Relaxed structures: HfTaC2

In HfTaC2, one Ta atom in 7 was replaced by Ti, Nb or W. All runs used one cell of 28 atoms, in which the atoms and the lattice relaxed.

HfTaC2 (R-3m), relaxed in rev-vdW-DF2 (CP2K):
{"group": "R-3m", "cell": {"a": 3.201, "c": 15.754}, "sites": [["C", "6c", 0, 0, 0.2531], ["Hf", "3b", 0, 0, 0.5], ["Ta", "3a", 0, 0, 0]]}

Ti substituting for Ta in HfTaC2 (R-3m), 1 in 7, relaxed in r2SCAN (VASP):
{"group": "R-3", "cell": {"a": 8.475, "c": 15.754}, "sites": [["C", "6c", 0, 0, 0.2528], ["C", "18f", 0.0476, 0.2382, 0.4138], ["C", "18f", 0.0476, 0.2379, 0.92], ["Hf", "3b", 0, 0, 0.5], ["Hf", "18f", 0.0482, 0.2372, 0.1659], ["Ta", "18f", 0.0486, 0.2399, 0.667], ["Ti", "3a", 0, 0, 0]]}

Ti substituting for Ta in HfTaC2 (R-3m), 1 in 7, relaxed in PBEsol (VASP):
{"group": "R-3", "cell": {"a": 8.426, "c": 15.661}, "sites": [["C", "6c", 0, 0, 0.2529], ["C", "18f", 0.0475, 0.2373, 0.9201], ["C", "18f", 0.0477, 0.2382, 0.4138], ["Hf", "3b", 0, 0, 0.5], ["Hf", "18f", 0.048, 0.2373, 0.166], ["Ta", "18f", 0.0486, 0.2397, 0.6669], ["Ti", "3a", 0, 0, 0]]}

Nb substituting for Ta in HfTaC2 (R-3m), 1 in 7, relaxed in r2SCAN (VASP):
{"group": "R-3", "cell": {"a": 8.488, "c": 15.79}, "sites": [["C", "6c", 0, 0, 0.2529], ["C", "18f", 0.0473, 0.8092, 0.4137], ["C", "18f", 0.048, 0.8083, 0.9192], ["Hf", "3b", 0, 0, 0.5], ["Hf", "18f", 0.0477, 0.8098, 0.1664], ["Nb", "3a", 0, 0, 0], ["Ta", "18f", 0.0478, 0.809, 0.6667]]}

Nb substituting for Ta in HfTaC2 (R-3m), 1 in 7, relaxed in PBEsol (VASP):
{"group": "R-3", "cell": {"a": 8.438, "c": 15.699}, "sites": [["C", "6c", 0, 0, 0.253], ["C", "18f", 0.0474, 0.8093, 0.4137], ["C", "18f", 0.0478, 0.8086, 0.9193], ["Hf", "3b", 0, 0, 0.5], ["Hf", "18f", 0.0477, 0.8098, 0.1665], ["Nb", "3a", 0, 0, 0], ["Ta", "18f", 0.0478, 0.8091, 0.6667]]}

W substituting for Ta in HfTaC2 (R-3m), 1 in 7, relaxed in r2SCAN (VASP):
{"group": "R-3", "cell": {"a": 8.469, "c": 15.754}, "sites": [["C", "6c", 0, 0, 0.253], ["C", "18f", 0.0469, 0.81, 0.9196], ["C", "18f", 0.0471, 0.8088, 0.4136], ["Hf", "3b", 0, 0, 0.5], ["Hf", "18f", 0.0467, 0.809, 0.1666], ["Ta", "18f", 0.0487, 0.8089, 0.6668], ["W", "3a", 0, 0, 0]]}

W substituting for Ta in HfTaC2 (R-3m), 1 in 7, relaxed in PBEsol (VASP):
{"group": "R-3", "cell": {"a": 8.421, "c": 15.665}, "sites": [["C", "6c", 0, 0, 0.253], ["C", "18f", 0.0468, 0.2363, 0.9198], ["C", "18f", 0.0473, 0.2383, 0.4136], ["Hf", "3b", 0, 0, 0.5], ["Hf", "18f", 0.0467, 0.2379, 0.1667], ["Ta", "18f", 0.0484, 0.2393, 0.6667], ["W", "3a", 0, 0, 0]]}

W substituting for Ta in HfTaC2 (R-3m), 1 in 7, relaxed in rev-vdW-DF2 (CP2K):
{"group": "R-3", "cell": {"a": 8.452, "c": 15.726}, "sites": [["C", "6c", 0, 0, 0.2532], ["C", "18f", 0.0469, 0.2368, 0.9198], ["C", "18f", 0.0472, 0.2383, 0.4134], ["Hf", "3b", 0, 0, 0.5], ["Hf", "18f", 0.0467, 0.2377, 0.1666], ["Ta", "18f", 0.0484, 0.2394, 0.6667], ["W", "3a", 0, 0, 0]]}
